Relaxed structures: C14H16Ag2N6O8

Hydrostatic pressure was applied to C14H16Ag2N6O8. The atoms and the lattice relaxed at each pressure.

C14H16Ag2N6O8 (P-1), relaxed in r2SCAN+D3(BJ) (our DFT code) (doubtful: two programs disagree under rVV10):
{"group": "P-1", "cell": {"a": 7.889, "b": 7.982, "c": 8.785, "alpha": 105.35, "beta": 114.43, "gamma": 102.66}, "sites": [["Ag", "2i", 0.3155, 0.144, 0.5539], ["C", "2i", 0.2098, 0.0267, 0.9919], ["C", "2i", 0.2366, 0.8612, 0.9302], ["C", "2i", 0.2584, 0.4395, 0.1665], ["C", "2i", 0.2812, 0.3057, 0.2558], ["C", "2i", 0.3186, 0.1396, 0.1785], ["C", "2i", 0.3718, 0.8134, 0.055], ["C", "2i", 0.4607, 0.0862, 0.2923], ["H", "2i", 0.102, 0.0651, 0.897], ["H", "2i", 0.1523, 0.7691, 0.7871], ["H", "2i", 0.1655, 0.3662, 0.0188], ["H", "2i", 0.1957, 0.5347, 0.216], ["H", "2i", 0.205, 0.4545, 0.5658], ["H", "2i", 0.391, 0.6824, 0.0113], ["H", "2i", 0.4075, 0.522, 0.1958], ["H", "2i", 0.4374, 0.8216, 0.5652], ["N", "2i", 0.0009, 0.7433, 0.3623], ["N", "2i", 0.2692, 0.322, 0.4006], ["N", "2i", 0.4849, 0.9257, 0.2327], ["O", "2i", 0.0617, 0.8423, 0.5249], ["O", "2i", 0.0927, 0.7899, 0.2846], ["O", "2i", 0.1565, 0.4032, 0.7236], ["O", "2i", 0.2371, 0.4794, 0.474]]}

C14H16Ag2N6O8 (P-1), relaxed in rVV10 (our DFT code) (doubtful: two programs disagree under rVV10):
{"group": "P-1", "cell": {"a": 7.965, "b": 8.006, "c": 8.816, "alpha": 105.03, "beta": 114.5, "gamma": 102.73}, "sites": [["Ag", "2i", 0.3194, 0.1473, 0.5573], ["C", "2i", 0.2083, 0.0284, 0.9898], ["C", "2i", 0.2349, 0.8628, 0.9277], ["C", "2i", 0.2559, 0.4408, 0.1638], ["C", "2i", 0.2802, 0.3068, 0.2541], ["C", "2i", 0.3177, 0.141, 0.1765], ["C", "2i", 0.37, 0.814, 0.0521], ["C", "2i", 0.4605, 0.0876, 0.29], ["H", "2i", 0.1001, 0.0671, 0.8951], ["H", "2i", 0.1502, 0.7711, 0.7844], ["H", "2i", 0.1631, 0.3674, 0.0159], ["H", "2i", 0.1923, 0.5354, 0.2127], ["H", "2i", 0.2052, 0.4581, 0.5664], ["H", "2i", 0.3879, 0.6822, 0.0081], ["H", "2i", 0.4041, 0.5249, 0.193], ["H", "2i", 0.4365, 0.8199, 0.5679], ["N", "2i", 0.0014, 0.7391, 0.3594], ["N", "2i", 0.2692, 0.3234, 0.4001], ["N", "2i", 0.4839, 0.9263, 0.2302], ["O", "2i", 0.0644, 0.8406, 0.5236], ["O", "2i", 0.0908, 0.785, 0.2779], ["O", "2i", 0.1568, 0.4095, 0.7247], ["O", "2i", 0.2381, 0.4832, 0.4738]]}

C14H16Ag2N6O8 (P-1), relaxed in HSE06+D3(BJ) (our DFT code):
{"group": "P-1", "cell": {"a": 8.006, "b": 8.151, "c": 8.808, "alpha": 115.27, "beta": 104.08, "gamma": 103.21}, "sites": [["Ag", "2i", 0.1337, 0.3076, 0.5511], ["C", "2i", 0.0329, 0.2096, 0.9975], ["C", "2i", 0.0909, 0.4606, 0.2951], ["C", "2i", 0.1288, 0.7637, 0.0648], ["C", "2i", 0.1431, 0.319, 0.1829], ["C", "2i", 0.1753, 0.6277, 0.941], ["C", "2i", 0.3073, 0.2843, 0.2603], ["C", "2i", 0.4428, 0.2661, 0.1717], ["H", "2i", 0.0711, 0.1018, 0.9037], ["H", "2i", 0.1814, 0.5611, 0.4371], ["H", "2i", 0.219, 0.8482, 0.2074], ["H", "2i", 0.3039, 0.6084, 0.9856], ["H", "2i", 0.3724, 0.1571, 0.0266], ["H", "2i", 0.4497, 0.2084, 0.5639], ["H", "2i", 0.4508, 0.7742, 0.7673], ["H", "2i", 0.4922, 0.5935, 0.8172], ["N", "2i", 0.0658, 0.515, 0.7646], ["N", "2i", 0.2674, 0.0078, 0.6457], ["N", "2i", 0.3198, 0.2695, 0.4013], ["O", "2i", 0.1646, 0.9417, 0.4856], ["O", "2i", 0.2285, 0.9244, 0.7282], ["O", "2i", 0.4092, 0.1615, 0.7232], ["O", "2i", 0.4737, 0.2407, 0.473]]}

C14H16Ag2N6O8 (P-1), relaxed in LDA (CP2K):
{"group": "P-1", "cell": {"a": 7.782, "b": 7.855, "c": 8.711, "alpha": 115.84, "beta": 104.76, "gamma": 103.0}, "sites": [["Ag", "2i", 0.1487, 0.3285, 0.5548], ["C", "2i", 0.0326, 0.2043, 0.9883], ["C", "2i", 0.0925, 0.4588, 0.2965], ["C", "2i", 0.135, 0.768, 0.0739], ["C", "2i", 0.1457, 0.3132, 0.1788], ["C", "2i", 0.1861, 0.6334, 0.946], ["C", "2i", 0.3089, 0.2709, 0.2557], ["C", "2i", 0.4429, 0.231, 0.1658], ["H", "2i", 0.0725, 0.0933, 0.8894], ["H", "2i", 0.1901, 0.5672, 0.4434], ["H", "2i", 0.2283, 0.854, 0.2222], ["H", "2i", 0.3229, 0.6175, 0.9909], ["H", "2i", 0.375, 0.1654, 0.0146], ["H", "2i", 0.4351, 0.6206, 0.7724], ["H", "2i", 0.4543, 0.2035, 0.5778], ["H", "2i", 0.4921, 0.8687, 0.8062], ["N", "2i", 0.0717, 0.5185, 0.7639], ["N", "2i", 0.2546, 0.0001, 0.6319], ["N", "2i", 0.3261, 0.2679, 0.4064], ["O", "2i", 0.1517, 0.9363, 0.4673], ["O", "2i", 0.2067, 0.9121, 0.7131], ["O", "2i", 0.4096, 0.1602, 0.7198], ["O", "2i", 0.4808, 0.2324, 0.4788]]}

C14H16Ag2N6O8 (P-1), at 2 GPa, relaxed in r2SCAN+D3(BJ) (our DFT code):
{"group": "P-1", "cell": {"a": 7.426, "b": 7.847, "c": 8.566, "alpha": 107.13, "beta": 112.7, "gamma": 102.06}, "sites": [["Ag", "2i", 0.3336, 0.1663, 0.5652], ["C", "2i", 0.2093, 0.0214, 0.9806], ["C", "2i", 0.2343, 0.8489, 0.916], ["C", "2i", 0.2468, 0.4354, 0.1521], ["C", "2i", 0.2804, 0.31, 0.2512], ["C", "2i", 0.3198, 0.1378, 0.1713], ["C", "2i", 0.3689, 0.798, 0.0418], ["C", "2i", 0.4626, 0.0809, 0.2855], ["H", "2i", 0.1017, 0.0627, 0.8849], ["H", "2i", 0.1084, 0.3577, 0.0148], ["H", "2i", 0.1487, 0.7539, 0.77], ["H", "2i", 0.1999, 0.4694, 0.5736], ["H", "2i", 0.2288, 0.5622, 0.2283], ["H", "2i", 0.38, 0.4765, 0.1276], ["H", "2i", 0.3864, 0.6618, 0.996], ["H", "2i", 0.4317, 0.8242, 0.5695], ["N", "2i", 0.01, 0.7501, 0.3633], ["N", "2i", 0.271, 0.334, 0.4027], ["N", "2i", 0.4837, 0.9133, 0.223], ["O", "2i", 0.0671, 0.8452, 0.5302], ["O", "2i", 0.1113, 0.8034, 0.2882], ["O", "2i", 0.1542, 0.3998, 0.7307], ["O", "2i", 0.2279, 0.4924, 0.4757]]}

C14H16Ag2N6O8 (P-1), at 2 GPa, relaxed in rVV10 (our DFT code):
{"group": "P-1", "cell": {"a": 7.499, "b": 7.874, "c": 8.607, "alpha": 106.55, "beta": 112.74, "gamma": 102.37}, "sites": [["Ag", "2i", 0.3381, 0.17, 0.5685], ["C", "2i", 0.2077, 0.0227, 0.979], ["C", "2i", 0.2326, 0.8505, 0.9145], ["C", "2i", 0.2428, 0.4343, 0.1474], ["C", "2i", 0.2793, 0.3097, 0.2485], ["C", "2i", 0.3186, 0.1382, 0.1691], ["C", "2i", 0.3671, 0.7985, 0.0397], ["C", "2i", 0.4617, 0.0811, 0.283], ["H", "2i", 0.1001, 0.0643, 0.8834], ["H", "2i", 0.1027, 0.3561, 0.0117], ["H", "2i", 0.1468, 0.7563, 0.7688], ["H", "2i", 0.2009, 0.4716, 0.5724], ["H", "2i", 0.2262, 0.5617, 0.2233], ["H", "2i", 0.3733, 0.4747, 0.1192], ["H", "2i", 0.3835, 0.6621, 0.9938], ["H", "2i", 0.4319, 0.8243, 0.5728], ["N", "2i", 0.0104, 0.7469, 0.3618], ["N", "2i", 0.2716, 0.3344, 0.401], ["N", "2i", 0.4822, 0.9132, 0.2208], ["O", "2i", 0.0699, 0.844, 0.5298], ["O", "2i", 0.1102, 0.7997, 0.2835], ["O", "2i", 0.1552, 0.4047, 0.7304], ["O", "2i", 0.229, 0.4947, 0.4734]]}

C14H16Ag2N6O8 (P-1), at 2 GPa, relaxed in HSE06+D3(BJ) (our DFT code):
{"group": "P-1", "cell": {"a": 7.566, "b": 7.876, "c": 8.558, "alpha": 105.15, "beta": 113.27, "gamma": 103.33}, "sites": [["Ag", "2i", 0.322, 0.155, 0.5601], ["C", "2i", 0.2081, 0.0277, 0.9848], ["C", "2i", 0.2319, 0.8589, 0.9212], ["C", "2i", 0.2641, 0.4421, 0.1564], ["C", "2i", 0.2856, 0.311, 0.252], ["C", "2i", 0.321, 0.141, 0.1732], ["C", "2i", 0.3683, 0.8089, 0.0464], ["C", "2i", 0.4639, 0.0848, 0.2866], ["H", "2i", 0.0996, 0.0689, 0.8901], ["H", "2i", 0.1298, 0.3702, 0.0179], ["H", "2i", 0.1449, 0.7661, 0.7765], ["H", "2i", 0.2052, 0.4651, 0.5671], ["H", "2i", 0.2467, 0.5658, 0.2309], ["H", "2i", 0.3846, 0.675, 0.0008], ["H", "2i", 0.4004, 0.4849, 0.1386], ["H", "2i", 0.4308, 0.8224, 0.5696], ["N", "2i", 0.0013, 0.7339, 0.3528], ["N", "2i", 0.2704, 0.3299, 0.3986], ["N", "2i", 0.4846, 0.9212, 0.2254], ["O", "2i", 0.0641, 0.8342, 0.5164], ["O", "2i", 0.095, 0.7793, 0.2716], ["O", "2i", 0.1606, 0.4126, 0.7297], ["O", "2i", 0.2342, 0.4862, 0.4693]]}

C14H16Ag2N6O8 (P-1), at 2 GPa, relaxed in LDA (CP2K):
{"group": "P-1", "cell": {"a": 7.32, "b": 7.76, "c": 8.483, "alpha": 105.22, "beta": 114.11, "gamma": 103.43}, "sites": [["Ag", "2i", 0.3332, 0.1611, 0.5561], ["C", "2i", 0.2071, 0.0295, 0.9798], ["C", "2i", 0.2314, 0.8576, 0.9176], ["C", "2i", 0.2494, 0.4434, 0.1525], ["C", "2i", 0.2804, 0.3134, 0.2495], ["C", "2i", 0.32, 0.1443, 0.1724], ["C", "2i", 0.3665, 0.8047, 0.0476], ["C", "2i", 0.4656, 0.0875, 0.2919], ["H", "2i", 0.0951, 0.0715, 0.8797], ["H", "2i", 0.1262, 0.3629, 0.0013], ["H", "2i", 0.1428, 0.7627, 0.7679], ["H", "2i", 0.203, 0.5558, 0.2158], ["H", "2i", 0.2054, 0.4671, 0.5794], ["H", "2i", 0.3794, 0.6653, 0.0016], ["H", "2i", 0.4042, 0.514, 0.1595], ["H", "2i", 0.4221, 0.8145, 0.5595], ["N", "2i", 0.0012, 0.738, 0.3599], ["N", "2i", 0.2711, 0.3347, 0.4019], ["N", "2i", 0.4843, 0.9192, 0.2315], ["O", "2i", 0.0611, 0.8421, 0.5254], ["O", "2i", 0.1007, 0.7876, 0.2794], ["O", "2i", 0.1667, 0.4186, 0.7288], ["O", "2i", 0.23, 0.4901, 0.4736]]}

C14H16Ag2N6O8 (P-1), at 4 GPa, relaxed in r2SCAN+D3(BJ) (our DFT code):
{"group": "P-1", "cell": {"a": 7.175, "b": 7.721, "c": 8.49, "alpha": 107.93, "beta": 112.1, "gamma": 101.62}, "sites": [["Ag", "2i", 0.3475, 0.1792, 0.5703], ["C", "2i", 0.2077, 0.0181, 0.9736], ["C", "2i", 0.2316, 0.4327, 0.1421], ["C", "2i", 0.2342, 0.842, 0.9084], ["C", "2i", 0.2758, 0.3118, 0.2464], ["C", "2i", 0.3181, 0.1366, 0.1659], ["C", "2i", 0.3696, 0.7895, 0.0349], ["C", "2i", 0.4622, 0.0779, 0.2808], ["H", "2i", 0.0865, 0.3494, 0.007], ["H", "2i", 0.0996, 0.0605, 0.8769], ["H", "2i", 0.1491, 0.7456, 0.7611], ["H", "2i", 0.1972, 0.4777, 0.576], ["H", "2i", 0.2141, 0.5637, 0.2188], ["H", "2i", 0.3634, 0.4704, 0.1096], ["H", "2i", 0.389, 0.6511, 0.9886], ["H", "2i", 0.4303, 0.8253, 0.573], ["N", "2i", 0.0138, 0.757, 0.3682], ["N", "2i", 0.2719, 0.3408, 0.4024], ["N", "2i", 0.4833, 0.9064, 0.2177], ["O", "2i", 0.0685, 0.8489, 0.5365], ["O", "2i", 0.1208, 0.8158, 0.2961], ["O", "2i", 0.1537, 0.3959, 0.7311], ["O", "2i", 0.2223, 0.5003, 0.4756]]}

C14H16Ag2N6O8 (P-1), at 4 GPa, relaxed in rVV10 (our DFT code):
{"group": "P-1", "cell": {"a": 7.257, "b": 7.767, "c": 8.512, "alpha": 107.38, "beta": 112.12, "gamma": 101.93}, "sites": [["Ag", "2i", 0.3484, 0.1805, 0.5725], ["C", "2i", 0.2065, 0.0203, 0.9731], ["C", "2i", 0.2309, 0.4328, 0.1396], ["C", "2i", 0.2325, 0.8448, 0.9078], ["C", "2i", 0.2763, 0.3125, 0.2454], ["C", "2i", 0.3179, 0.138, 0.1652], ["C", "2i", 0.3684, 0.7919, 0.0339], ["C", "2i", 0.4623, 0.0794, 0.28], ["H", "2i", 0.081, 0.3514, 0.0081], ["H", "2i", 0.0979, 0.0629, 0.8767], ["H", "2i", 0.1466, 0.7491, 0.7606], ["H", "2i", 0.1982, 0.4796, 0.5765], ["H", "2i", 0.2205, 0.5667, 0.2183], ["H", "2i", 0.3565, 0.4649, 0.0989], ["H", "2i", 0.3869, 0.6535, 0.9874], ["H", "2i", 0.4297, 0.8243, 0.5744], ["N", "2i", 0.0138, 0.7531, 0.3648], ["N", "2i", 0.2726, 0.3414, 0.4021], ["N", "2i", 0.4829, 0.908, 0.2169], ["O", "2i", 0.0698, 0.8472, 0.5345], ["O", "2i", 0.1193, 0.8116, 0.2895], ["O", "2i", 0.1544, 0.4018, 0.7329], ["O", "2i", 0.2235, 0.5022, 0.4748]]}

C14H16Ag2N6O8 (P-1), at 4 GPa, relaxed in HSE06+D3(BJ) (our DFT code):
{"group": "P-1", "cell": {"a": 7.288, "b": 7.734, "c": 8.467, "alpha": 106.3, "beta": 112.4, "gamma": 102.84}, "sites": [["Ag", "2i", 0.3377, 0.1703, 0.5673], ["C", "2i", 0.2063, 0.0234, 0.977], ["C", "2i", 0.2312, 0.8502, 0.9123], ["C", "2i", 0.2455, 0.4382, 0.1454], ["C", "2i", 0.2799, 0.3127, 0.2474], ["C", "2i", 0.3189, 0.1393, 0.1675], ["C", "2i", 0.3681, 0.7986, 0.0381], ["C", "2i", 0.4628, 0.0812, 0.2815], ["H", "2i", 0.0974, 0.066, 0.8815], ["H", "2i", 0.1001, 0.3607, 0.0115], ["H", "2i", 0.1448, 0.7555, 0.7661], ["H", "2i", 0.2019, 0.4744, 0.5713], ["H", "2i", 0.234, 0.5691, 0.2231], ["H", "2i", 0.3764, 0.4737, 0.113], ["H", "2i", 0.3858, 0.6617, 0.9915], ["H", "2i", 0.4304, 0.8237, 0.5732], ["N", "2i", 0.0074, 0.7442, 0.3594], ["N", "2i", 0.2713, 0.3378, 0.3996], ["N", "2i", 0.4834, 0.913, 0.2191], ["O", "2i", 0.0679, 0.8392, 0.5257], ["O", "2i", 0.1075, 0.7978, 0.2818], ["O", "2i", 0.1589, 0.4058, 0.7308], ["O", "2i", 0.228, 0.4952, 0.4706]]}

C14H16Ag2N6O8 (P-1), at 4 GPa, relaxed in LDA (CP2K):
{"group": "P-1", "cell": {"a": 7.06, "b": 7.678, "c": 8.382, "alpha": 106.54, "beta": 113.17, "gamma": 102.66}, "sites": [["Ag", "2i", 0.3459, 0.1722, 0.56], ["C", "2i", 0.2066, 0.0248, 0.9732], ["C", "2i", 0.2316, 0.8491, 0.9104], ["C", "2i", 0.2387, 0.44, 0.1438], ["C", "2i", 0.278, 0.3153, 0.246], ["C", "2i", 0.3201, 0.1428, 0.1676], ["C", "2i", 0.367, 0.7955, 0.0414], ["C", "2i", 0.4667, 0.085, 0.2879], ["H", "2i", 0.0942, 0.0674, 0.872], ["H", "2i", 0.1028, 0.3545, 0.9951], ["H", "2i", 0.143, 0.7517, 0.7594], ["H", "2i", 0.2012, 0.5618, 0.2131], ["H", "2i", 0.202, 0.4737, 0.5838], ["H", "2i", 0.3805, 0.6535, 0.9948], ["H", "2i", 0.3901, 0.4994, 0.135], ["H", "2i", 0.4181, 0.814, 0.5628], ["N", "2i", 0.0057, 0.7463, 0.3643], ["N", "2i", 0.2725, 0.3418, 0.4028], ["N", "2i", 0.4844, 0.9125, 0.2269], ["O", "2i", 0.0632, 0.8462, 0.5327], ["O", "2i", 0.111, 0.8013, 0.2862], ["O", "2i", 0.1659, 0.412, 0.7308], ["O", "2i", 0.224, 0.4973, 0.4757]]}
